Relaxed structures: Ti3InS6

Films of Ti3InS6 with (11-20) faces were cut to different thicknesses. Each has the bulk's composition, and bare surfaces. Indices refer to the conventional cell of the ordered crystal (R-3). The in-plane lattice was held at the bulk's, and all atoms relaxed.

Ti3InS6 (R-3), relaxed in PBEsol:
{"group": "R-3", "cell": {"a": 5.816, "c": 21.847}, "sites": [["In", "3a", 0, 0, 0], ["S", "18f", 0.0026, 0.664, 0.7673], ["Ti", "3b", 0, 0, 0.5], ["Ti", "6c", 0, 0, 0.17]]}

Ti3InS6 (R-3), relaxed in r2SCAN+D3(BJ)-ATM:
{"group": "R-3", "cell": {"a": 5.903, "c": 22.104}, "sites": [["In", "3a", 0, 0, 0], ["S", "18f", 0.0013, 0.6646, 0.7686], ["Ti", "3b", 0, 0, 0.5], ["Ti", "6c", 0, 0, 0.1699]]}

The (11-20) surface of Ti3InS6 (R-3), 5.8 Å film, relaxed in r2SCAN:
20
Lattice="10.2572 -0.1447 0 -3.2907 7.6955 0 0 0 17.8919" pbc="T T F"
In 2.875 4.244 6.801
S 3.426 1.488 7.107
S 5.685 4.09 7.198
S -0.126 4.734 7.467
S 2.434 7.126 7.561
S 8.046 1.97 7.686
Ti 5.6 1.848 7.939
Ti 7.806 4.499 8.083
Ti -0.133 7.066 8.108
S -2.461 7.004 8.293
S 2.654 4.467 9.599
Ti 0.326 4.405 9.784
Ti 2.643 6.827 9.809
Ti 8.141 1.783 9.953
S 5.695 1.66 10.206
S 8.015 4.2 10.331
S 0.319 6.737 10.424
S 4.764 7.236 10.694
S 0.057 2.287 10.785
In -2.683 7.227 11.091

The (11-20) surface of Ti3InS6 (R-3), 5.8 Å film, relaxed in PBEsol:
20
Lattice="9.9074 -0.0026 0 -3.0759 7.407 0 0 0 17.8919" pbc="T T F"
S 3.397 1.428 6.87
In 2.855 4.086 6.935
S 5.596 4.004 6.986
S 0.018 4.527 7.496
S 2.522 6.836 7.574
S 7.927 1.945 7.774
Ti 5.518 1.822 7.852
Ti 7.616 4.448 8.053
Ti -0.012 6.847 8.056
S -2.333 6.816 8.236
S 2.673 4.293 9.656
Ti 0.352 4.262 9.836
Ti 2.631 6.659 9.838
Ti 7.805 1.878 10.04
S 5.397 1.755 10.118
S 7.726 4.271 10.318
S 0.322 6.582 10.396
S 4.652 7.103 10.906
S 0.019 2.274 11.022
In -2.515 7.024 10.956

The (11-20) surface of Ti3InS6 (R-3), 5.8 Å film, relaxed in r2SCAN+D3(BJ)-ATM:
20
Lattice="10.0448 0.0063 0 -3.1119 7.5081 0 0 0 17.8919" pbc="T T F"
In 2.822 4.233 6.698
S 3.344 1.522 7.048
S 5.602 4.138 7.132
S -0.059 4.645 7.458
S 2.523 7.021 7.56
S 7.945 2.029 7.702
Ti 5.504 1.912 7.923
Ti 7.678 4.558 8.085
Ti -0.061 6.962 8.117
S -2.371 6.907 8.35
S 2.726 4.359 9.542
Ti 0.415 4.303 9.775
Ti 2.721 6.714 9.807
Ti 8.007 1.852 9.969
S 5.567 1.735 10.19
S 7.876 4.251 10.331
S 0.413 6.621 10.434
S 0.122 2.235 10.844
S 4.798 7.133 10.76
In -2.468 7.032 11.194

The (11-20) surface of Ti3InS6 (R-3), 8.7 Å film, relaxed in r2SCAN:
30
Lattice="10.2572 -0.1447 0 -3.2907 7.6955 0 0 0 20.7996" pbc="T T F"
S 4.525 0.546 6.196
S 6.791 2.99 6.202
S -1.122 5.702 6.177
In 4.004 3.3 6.472
Ti 6.33 1.132 7.637
Ti 8.559 3.798 7.557
Ti 0.591 6.413 7.568
S 0.574 4.131 8.439
S 8.56 1.485 8.452
S 2.887 6.588 8.457
S 5.213 2.173 9.346
S 7.526 4.724 9.384
S -0.413 7.358 9.395
Ti 5.129 -0.072 10.4
In 0 0 10.4
Ti 7.422 2.484 10.414
Ti -0.455 5.067 10.386
S 7.38 0.193 11.405
S -0.56 2.827 11.416
S 1.754 5.377 11.454
S 4.079 0.963 12.342
S -1.593 6.066 12.348
S 6.393 3.42 12.361
Ti 6.376 1.138 13.232
Ti -1.593 3.753 13.243
Ti 0.636 6.419 13.163
In 2.963 4.251 14.327
S 8.089 1.849 14.623
S 0.176 4.561 14.598
S 2.442 7.005 14.604

The (11-20) surface of Ti3InS6 (R-3), 8.7 Å film, relaxed in PBEsol:
30
Lattice="9.9074 -0.0026 0 -3.0759 7.407 0 0 0 20.7996" pbc="T T F"
S -0.632 5.158 6.052
S 4.205 0.703 6.322
S 6.433 3.175 6.357
In 3.627 3.418 6.875
Ti 8.332 3.718 7.596
Ti 0.718 6.213 7.608
Ti 6.08 1.239 7.669
S 8.32 1.487 8.443
S 2.949 6.388 8.453
S 0.705 3.904 8.552
S 4.96 2.243 9.39
S 7.322 4.732 9.387
S -0.346 7.146 9.416
In 0 0 10.4
Ti 4.954 -0.001 10.4
Ti 7.158 2.526 10.437
Ti -0.327 4.879 10.363
S 7.178 0.258 11.384
S -0.491 2.672 11.413
S 1.872 5.161 11.41
S 6.126 3.501 12.248
S 3.883 1.017 12.347
S -1.489 5.918 12.357
Ti 0.752 6.165 13.13
Ti 6.113 1.191 13.192
Ti -1.5 3.687 13.204
In 3.204 3.986 13.925
S 0.399 4.229 14.443
S 2.627 6.702 14.477
S 7.464 2.246 14.747

The (11-20) surface of Ti3InS6 (R-3), 8.7 Å film, relaxed in r2SCAN+D3(BJ)-ATM:
30
Lattice="10.0448 0.0063 0 -3.1119 7.5081 0 0 0 20.7996" pbc="T T F"
S -0.983 5.554 6.149
S 4.369 0.651 6.223
S 6.644 3.09 6.221
In 3.827 3.439 6.449
Ti 6.184 1.23 7.64
Ti 8.439 3.846 7.563
Ti 0.683 6.305 7.577
S 8.422 1.551 8.45
S 0.673 4.01 8.45
S 2.97 6.487 8.447
S 5.075 2.256 9.364
S 7.417 4.786 9.387
S -0.33 7.241 9.403
In 0 0 10.4
Ti 5.022 0.003 10.4
Ti 7.275 2.562 10.415
Ti -0.342 4.953 10.385
S 7.263 0.273 11.397
S -0.484 2.728 11.413
S 1.858 5.258 11.436
S 6.26 3.504 12.35
S 3.963 1.027 12.353
S -1.489 5.964 12.35
Ti 6.25 1.21 13.223
Ti -1.506 3.669 13.236
Ti 0.749 6.285 13.159
In 3.106 4.076 14.351
S 0.289 4.425 14.578
S 2.564 6.863 14.576
S 7.916 1.961 14.65

The (11-20) surface of Ti3InS6 (R-3), 11.6 Å film, relaxed in r2SCAN:
40
Lattice="10.2572 -0.1447 0 -3.2907 7.6955 0 0 0 23.7074" pbc="T T F"
S 4.457 0.614 6.221
S 6.777 3.002 6.192
S -1.243 5.822 6.244
In 4.008 3.39 6.459
Ti 6.292 1.146 7.631
Ti 8.534 3.845 7.554
Ti 0.555 6.448 7.571
S 8.548 1.496 8.406
S 0.552 4.15 8.377
S 2.883 6.595 8.395
S 5.221 2.157 9.379
S 7.527 4.714 9.412
S -0.395 7.36 9.431
In 10.192 -0.058 10.301
Ti 7.444 2.458 10.446
Ti -0.425 5.058 10.433
Ti 1.879 7.576 10.449
S 7.384 0.199 11.37
S -0.588 2.854 11.384
S 1.752 5.37 11.391
S 4.071 0.922 12.324
S 6.356 3.432 12.337
S -1.559 6.101 12.316
Ti 6.296 1.173 13.261
Ti 8.57 3.75 13.258
Ti 0.617 6.413 13.274
In 3.548 3.689 13.407
S 8.519 1.473 14.329
S 0.588 4.111 14.277
S 2.923 6.612 14.296
S 5.193 2.135 15.301
S 7.567 4.731 15.313
S -0.359 7.321 15.331
Ti 7.448 2.484 16.076
Ti -0.362 5.023 16.136
Ti 1.916 7.482 16.154
In 9.733 0.241 17.248
S 6.964 0.629 17.515
S -0.973 3.162 17.487
S 1.436 5.649 17.464

The (11-20) surface of Ti3InS6 (R-3), 11.6 Å film, relaxed in PBEsol:
40
Lattice="9.9074 -0.0026 0 -3.0759 7.407 0 0 0 23.7074" pbc="T T F"
S 4.261 0.694 6.34
S 6.581 3.005 6.292
S -1.081 5.584 6.283
In 3.83 3.441 6.846
Ti -1.571 3.803 7.632
Ti 6.115 1.16 7.712
Ti 0.657 6.226 7.652
S 8.362 1.486 8.488
S 0.689 3.937 8.458
S 2.957 6.34 8.466
S 5.017 2.205 9.421
S 7.3 4.715 9.445
S -0.332 7.15 9.475
In 9.883 0.044 10.379
Ti 7.214 2.492 10.481
Ti -0.313 4.861 10.462
Ti 1.922 7.362 10.49
S 7.206 0.237 11.372
S -0.47 2.68 11.4
S 1.831 5.172 11.424
S 3.885 1.023 12.308
S 6.117 3.462 12.335
S -1.491 5.938 12.284
Ti 6.109 1.207 13.227
Ti 8.325 3.744 13.218
Ti 0.653 6.248 13.245
In 3.44 3.655 13.329
S 0.671 3.959 14.232
S 8.306 1.494 14.286
S 2.947 6.392 14.262
S 4.962 2.214 15.22
S 7.29 4.767 15.241
S -0.349 7.172 15.249
Ti 7.208 2.539 15.996
Ti -0.317 4.883 16.055
Ti 1.911 7.306 16.075
In 9.493 0.259 16.862
S 6.742 0.695 17.416
S -0.846 3.009 17.368
S 1.421 5.525 17.425

The (11-20) surface of Ti3InS6 (R-3), 11.6 Å film, relaxed in r2SCAN+D3(BJ)-ATM:
40
Lattice="10.0448 0.0063 0 -3.1119 7.5081 0 0 0 23.7074" pbc="T T F"
S 4.364 0.666 6.236
S 6.678 3.053 6.207
S -1.094 5.664 6.228
In 3.879 3.461 6.42
Ti 6.189 1.207 7.645
Ti 8.438 3.87 7.567
Ti 0.67 6.313 7.586
S 8.443 1.54 8.423
S 0.668 4.016 8.406
S 2.986 6.468 8.414
S 5.109 2.224 9.385
S 7.42 4.764 9.407
S -0.301 7.235 9.427
In 10.017 0.067 10.343
Ti -0.32 4.935 10.439
Ti 7.316 2.529 10.454
Ti 1.96 7.466 10.458
S 7.281 0.264 11.371
S -0.497 2.749 11.394
S 1.836 5.266 11.405
S 3.963 1.008 12.313
S 6.23 3.5 12.337
S -1.481 5.999 12.302
Ti 8.44 3.805 13.249
Ti 6.196 1.235 13.253
Ti 0.674 6.331 13.269
In 3.495 3.697 13.365
S 8.403 1.54 14.323
S 0.655 4.03 14.28
S 2.979 6.508 14.3
S 5.068 2.224 15.284
S 7.413 4.804 15.293
S -0.314 7.249 15.302
Ti 7.322 2.556 16.062
Ti -0.315 4.953 16.122
Ti 1.961 7.401 16.14
In 9.633 0.302 17.288
S 6.833 0.711 17.5
S -0.898 3.091 17.472
S 1.449 5.602 17.48
